Relaxed structures: InRhO3

Films of InRhO3 with (001) faces were cut to different thicknesses. Each has the bulk's composition, and bare surfaces. The in-plane lattice was held at the bulk's, and all atoms relaxed.

The (001) surface of InRhO3 (Pnma), 5.3 Å film, relaxed in HSE06:
20
Lattice="5.4018 0 0 0 7.6847 0 0 0 17.7207" pbc="T T F"
O 1.848 0.234 6.732
O 1.848 3.608 6.732
O 0.366 5.764 6.939
In 2.362 5.764 7.521
In 2.676 1.921 7.567
Rh 0.08 3.904 7.607
Rh 0.08 7.624 7.607
O 4.879 1.921 8.027
O 3.734 4.442 8.511
O 3.734 7.085 8.511
O 1.033 4.442 9.21
O 1.033 7.085 9.21
O 2.178 1.921 9.694
Rh 2.781 3.904 10.114
Rh 2.781 7.624 10.114
In 5.377 1.921 10.154
In 5.063 5.764 10.2
O 3.067 5.764 10.782
O 4.549 0.234 10.988
O 4.549 3.608 10.988

The (001) surface of InRhO3 (Pnma), 5.3 Å film, relaxed in PBEsol:
20
Lattice="5.412 0 0 0 7.7129 0 0 0 17.7207" pbc="T T F"
O 1.713 0.288 6.614
O 1.713 3.568 6.614
O 0.422 5.785 7.097
In 2.557 5.785 7.09
In 2.757 1.928 7.552
Rh 0.135 3.927 7.667
Rh 0.135 7.643 7.667
O 4.988 1.928 8.029
O 3.615 4.171 8.239
O 3.615 7.398 8.239
O 0.909 4.171 9.482
O 0.909 7.398 9.482
O 2.282 1.928 9.691
Rh 2.841 3.927 10.054
Rh 2.841 7.643 10.054
In 0.051 1.928 10.169
O 3.128 5.785 10.624
In 5.263 5.785 10.631
O 4.419 0.288 11.106
O 4.419 3.568 11.106

The (001) surface of InRhO3 (Pnma), 5.3 Å film, relaxed in r2SCAN:
20
Lattice="5.4345 0 0 0 7.7298 0 0 0 17.7207" pbc="T T F"
O 1.787 0.273 6.647
O 1.787 3.592 6.647
O 0.426 5.797 7.027
In 2.504 5.797 7.255
In 2.744 1.932 7.557
Rh 0.117 3.935 7.638
Rh 0.117 7.66 7.638
O 4.957 1.932 8.036
O 3.649 4.283 8.319
O 3.649 7.312 8.319
O 0.932 4.283 9.402
O 0.932 7.312 9.402
O 2.24 1.932 9.685
Rh 2.835 3.935 10.082
Rh 2.835 7.66 10.082
In 0.027 1.932 10.163
In 5.222 5.797 10.465
O 3.143 5.797 10.694
O 4.504 0.273 11.074
O 4.504 3.592 11.074

The (001) surface of InRhO3 (Pnma), 7.9 Å film, relaxed in HSE06:
30
Lattice="5.4018 0 0 0 7.6847 0 0 0 20.347" pbc="T T F"
O 2.028 0.23 6.732
O 2.028 3.612 6.732
O 0.614 5.764 7.012
In 2.642 5.764 7.44
In 2.944 1.921 7.501
Rh 0.246 3.894 7.588
Rh 0.246 7.633 7.588
O 5.077 1.921 8.058
O 3.872 4.442 8.584
O 3.872 7.085 8.584
O 0.959 4.266 9.325
O 0.959 7.261 9.325
O 2.376 1.921 9.52
In 5.054 5.764 10.1
Rh 2.701 0 10.173
In 0.348 1.921 10.247
Rh 2.701 3.842 10.173
O 3.026 5.764 10.827
O 4.443 0.424 11.022
O 4.443 3.418 11.022
O 1.53 0.6 11.763
O 1.53 3.243 11.763
O 0.325 5.764 12.289
Rh 5.155 0.052 12.758
Rh 5.155 3.791 12.758
In 2.458 5.764 12.846
In 2.76 1.921 12.907
O 4.788 1.921 13.335
O 3.374 4.073 13.615
O 3.374 7.455 13.615

The (001) surface of InRhO3 (Pnma), 7.9 Å film, relaxed in PBEsol:
30
Lattice="5.412 0 0 0 7.7129 0 0 0 20.347" pbc="T T F"
O 2.012 0.234 6.694
O 2.012 3.623 6.694
O 0.606 5.785 7.013
In 2.698 5.785 7.345
In 2.973 1.928 7.486
Rh 0.261 3.907 7.58
Rh 0.261 7.662 7.58
O 5.113 1.928 8.032
O 3.883 4.459 8.581
O 3.883 7.11 8.581
O 0.944 4.195 9.357
O 0.944 7.375 9.357
O 2.421 1.928 9.528
In 5.067 5.785 10.105
Rh 2.706 0 10.173
In 0.345 1.928 10.242
Rh 2.706 3.856 10.173
O 2.991 5.785 10.819
O 4.468 0.338 10.99
O 4.468 3.518 10.99
O 1.529 0.603 11.766
O 1.529 3.253 11.766
O 0.299 5.785 12.315
Rh 5.151 0.05 12.767
Rh 5.151 3.806 12.767
In 2.439 5.785 12.861
In 2.714 1.928 13.002
O 4.806 1.928 13.334
O 3.4 4.09 13.653
O 3.4 7.479 13.653

The (001) surface of InRhO3 (Pnma), 7.9 Å film, relaxed in r2SCAN:
30
Lattice="5.4345 0 0 0 7.7298 0 0 0 20.347" pbc="T T F"
O 2.053 0.232 6.715
O 2.053 3.633 6.715
O 0.628 5.797 6.993
In 2.688 5.797 7.395
In 2.99 1.932 7.491
Rh 0.263 3.916 7.575
Rh 0.263 7.679 7.575
O 5.125 1.932 8.06
O 3.905 4.477 8.582
O 3.905 7.118 8.582
O 0.957 4.258 9.343
O 0.957 7.337 9.343
O 2.404 1.932 9.515
In 5.08 5.797 10.099
Rh 2.717 0 10.173
In 0.354 1.932 10.248
Rh 2.717 3.865 10.173
O 3.03 5.797 10.832
O 4.478 0.393 11.004
O 4.478 3.472 11.004
O 1.529 0.612 11.765
O 1.529 3.253 11.765
O 0.31 5.797 12.287
Rh 5.172 0.051 12.772
Rh 5.172 3.814 12.772
In 2.444 5.797 12.856
In 2.747 1.932 12.952
O 4.807 1.932 13.354
O 3.382 4.097 13.632
O 3.382 7.498 13.632

The (001) surface of InRhO3 (Pnma), 10.5 Å film, relaxed in HSE06:
40
Lattice="5.4018 0 0 0 7.6847 0 0 0 22.9732" pbc="T T F"
O 1.956 0.232 6.737
O 1.956 3.61 6.737
O 0.567 5.764 7.067
In 2.606 5.764 7.4
In 2.869 1.921 7.522
Rh 0.184 3.891 7.603
Rh 0.184 7.637 7.603
O 4.993 1.921 8.043
O 3.799 4.438 8.575
O 3.799 7.089 8.575
O 0.817 4.187 9.388
O 0.817 7.34 9.388
O 2.274 1.921 9.531
In 4.923 5.764 10.044
In 0.217 1.921 10.245
Rh 2.62 3.849 10.19
Rh 2.62 7.679 10.19
O 2.93 5.764 10.897
O 4.242 0.594 11.212
O 4.242 3.248 11.212
O 1.541 0.594 11.761
O 1.541 3.248 11.761
O 0.23 5.764 12.076
In 2.918 1.921 12.728
Rh 5.321 3.849 12.783
Rh 5.321 7.679 12.783
In 2.222 5.764 12.929
O 4.975 1.921 13.442
O 3.518 4.187 13.585
O 3.518 7.34 13.585
O 1.098 4.438 14.398
O 1.098 7.089 14.398
O 2.292 1.921 14.93
Rh 2.885 3.891 15.37
Rh 2.885 7.637 15.37
In 0.168 1.921 15.452
In 5.306 5.764 15.573
O 3.268 5.764 15.907
O 4.657 0.232 16.236
O 4.657 3.61 16.236

The (001) surface of InRhO3 (Pnma), 10.5 Å film, relaxed in PBEsol:
40
Lattice="5.412 0 0 0 7.7129 0 0 0 22.9732" pbc="T T F"
O 1.943 0.235 6.7
O 1.943 3.621 6.7
O 0.559 5.785 7.053
In 2.663 5.785 7.302
In 2.9 1.928 7.501
Rh 0.203 3.91 7.597
Rh 0.203 7.659 7.597
O 5.029 1.928 8.018
O 3.809 4.449 8.581
O 3.809 7.121 8.581
O 0.808 4.149 9.424
O 0.808 7.421 9.424
O 2.298 1.928 9.525
In 4.931 5.785 10.03
In 0.207 1.928 10.229
Rh 2.618 3.868 10.186
Rh 2.618 7.701 10.186
O 2.917 5.785 10.892
O 4.22 0.605 11.232
O 4.22 3.251 11.232
O 1.514 0.605 11.741
O 1.514 3.251 11.741
O 0.211 5.785 12.082
In 2.913 1.928 12.744
Rh 5.324 3.868 12.788
Rh 5.324 7.701 12.788
In 2.225 5.785 12.944
O 5.004 1.928 13.448
O 3.514 4.149 13.549
O 3.514 7.421 13.549
O 1.103 4.449 14.393
O 1.103 7.121 14.393
O 2.323 1.928 14.955
Rh 2.909 3.91 15.376
Rh 2.909 7.659 15.376
In 0.194 1.928 15.472
In 5.369 5.785 15.672
O 3.265 5.785 15.92
O 4.65 0.235 16.273
O 4.65 3.621 16.273

The (001) surface of InRhO3 (Pnma), 10.5 Å film, relaxed in r2SCAN:
40
Lattice="5.4345 0 0 0 7.7298 0 0 0 22.9732" pbc="T T F"
O 1.975 0.234 6.718
O 1.975 3.631 6.718
O 0.576 5.797 7.045
In 2.647 5.797 7.349
In 2.91 1.932 7.506
Rh 0.197 3.915 7.59
Rh 0.197 7.68 7.59
O 5.033 1.932 8.04
O 3.824 4.469 8.574
O 3.824 7.126 8.574
O 0.808 4.187 9.41
O 0.808 7.408 9.41
O 2.288 1.932 9.517
In 4.943 5.797 10.03
In 0.216 1.932 10.239
Rh 2.627 3.875 10.186
Rh 2.627 7.72 10.186
O 2.942 5.797 10.905
O 4.247 0.61 11.219
O 4.247 3.255 11.219
O 1.53 0.61 11.754
O 1.53 3.255 11.754
O 0.224 5.797 12.069
In 2.934 1.932 12.734
Rh 5.344 3.875 12.788
Rh 5.344 7.72 12.788
In 2.226 5.797 12.943
O 5.006 1.932 13.457
O 3.526 4.187 13.563
O 3.526 7.408 13.563
O 1.106 4.469 14.4
O 1.106 7.126 14.4
O 2.316 1.932 14.933
Rh 2.914 3.915 15.383
Rh 2.914 7.68 15.383
In 0.192 1.932 15.467
In 5.364 5.797 15.624
O 3.293 5.797 15.929
O 4.692 0.234 16.255
O 4.692 3.631 16.255
